Crystal record: Mg4La2AuAg (Pm)

Mg4La2AuAg was derived from Mg4La2AuAg (Amm2) by rearranging the Ag and Au atoms into a pattern of space group Pm.

VASP relaxed the cell in r2SCAN, with PBE PAW potentials (Mg, Ag, La, Au), a 450 eV cutoff, Gaussian smearing of 0.1 eV. A copy was also relaxed with PBEsol (VASP) and the machine-learned potential PET-OMat-S.

Computing times, on virtual CPUs of a shared Intel Xeon server
Method | k-points | One run
r2SCAN (VASP) | 4×4×4 | 5.2 min on 16 CPUs
PBEsol (VASP) | 4×4×4 | 3.6 min on 16 CPUs
MS-PBEl (VASP) | 4×4×4 | 8.6 min on 12 CPUs
PET-OMat-S | n/a | under 1 s on 1 CPU
One run is the wall time to compute the 24-atom cell from scratch, at fixed geometry with those k-points, plus any analysis of its bands, orbitals and charges, which differs between methods.

The density of states is a broadened average over interpolated bands, and can be 20% or more from the value at the Fermi level itself.

Monoclinic, Pm (No. 6), with a = 8.724 Å, b = 8.150 Å, c = 8.726 Å, β = 105.4°
Mg 2c (0.710, 0.194, 0.708), 2c (0.043, 0.195, 0.378), 2c (0.377, 0.197, 0.044), 2c (0.410, 0.308, 0.410), 2c (0.741, 0.306, 0.077), 2c (0.076, 0.305, 0.740)
Ag 1a (0.287, 0, 0.288), 1a (0.621, 0, 0.955), 1b (0.833, 1/2, 0.832)
Au 1a (0.958, 0, 0.623), 1b (0.163, 1/2, 0.497), 1b (0.496, 1/2, 0.164)
La 1a (0.001, 0, 0.996), 1a (0.332, 0, 0.668), 1a (0.671, 0, 0.339), 1b (0.121, 1/2, 0.123), 1b (0.450, 1/2, 0.785), 1b (0.784, 1/2, 0.447)

Property | Method and value
Formation energy (eV/atom) | r2SCAN gives −0.404, PBEsol gives −0.372, PET-OMat-S gives −0.386
Volume per atom (Å³) | r2SCAN gives 24.92, PBEsol gives 24.16, PET-OMat-S gives 25.09
Bulk modulus (GPa) | PET-OMat-S gives 48
Density of states within 0.4 eV of E_F (states/eV per atom) | r2SCAN gives 0.60, PBEsol gives 0.65

It has no band gap in r2SCAN. PBEsol in the program GPAW has no result, as it didn't converge within the allowed steps.

At 0 K, PET-OMat-S finds no imaginary vibration at the zone centre.